Relaxed structures: CuAlC2O6

Biaxial strain was applied to CuAlC2O6 in the (0001) plane. Positive strain is tensile. Indices refer to the conventional cell of the ordered crystal (R-3). The atoms and the rest of the lattice relaxed, so that the only stress is the imposed one.

CuAlC2O6 (R-3), -1.5% biaxial strain in the (0001) plane, relaxed in PBEsol:
{"group": "R-3", "cell": {"a": 4.505, "c": 15.126}, "sites": [["Al", "3a", 0, 0, 0], ["C", "6c", 0, 0, 0.2608], ["Cu", "3b", 0, 0, 0.5], ["O", "18f", 0.029, 0.2991, 0.7405]]}

CuAlC2O6 (R-3), -0.75% biaxial strain in the (0001) plane, relaxed in PBEsol:
{"group": "R-3", "cell": {"a": 4.54, "c": 15.01}, "sites": [["Al", "3a", 0, 0, 0], ["C", "6c", 0, 0, 0.2607], ["Cu", "3b", 0, 0, 0.5], ["O", "18f", 0.0312, 0.7331, 0.7406]]}

CuAlC2O6 (R-3), +0.75% biaxial strain in the (0001) plane, relaxed in PBEsol:
{"group": "R-3", "cell": {"a": 4.608, "c": 14.794}, "sites": [["Al", "3a", 0, 0, 0], ["C", "6c", 0, 0, 0.2607], ["Cu", "3b", 0, 0, 0.5], ["O", "18f", 0.0355, 0.7394, 0.7408]]}

CuAlC2O6 (R-3), +1.5% biaxial strain in the (0001) plane, relaxed in PBEsol:
{"group": "R-3", "cell": {"a": 4.643, "c": 14.696}, "sites": [["Al", "3a", 0, 0, 0], ["C", "6c", 0, 0, 0.2608], ["Cu", "3b", 0, 0, 0.5], ["O", "18f", 0.0375, 0.2951, 0.7408]]}

CuAlC2O6 (R-3), +1.5% biaxial strain in the (0001) plane, other dimensions held, relaxed in PBEsol:
{"group": "R-3", "cell": {"a": 4.643, "c": 14.898}, "sites": [["Al", "3a", 0, 0, 0], ["C", "6c", 0, 0, 0.2613], ["Cu", "3b", 0, 0, 0.5], ["O", "18f", 0.0376, 0.2952, 0.7403]]}
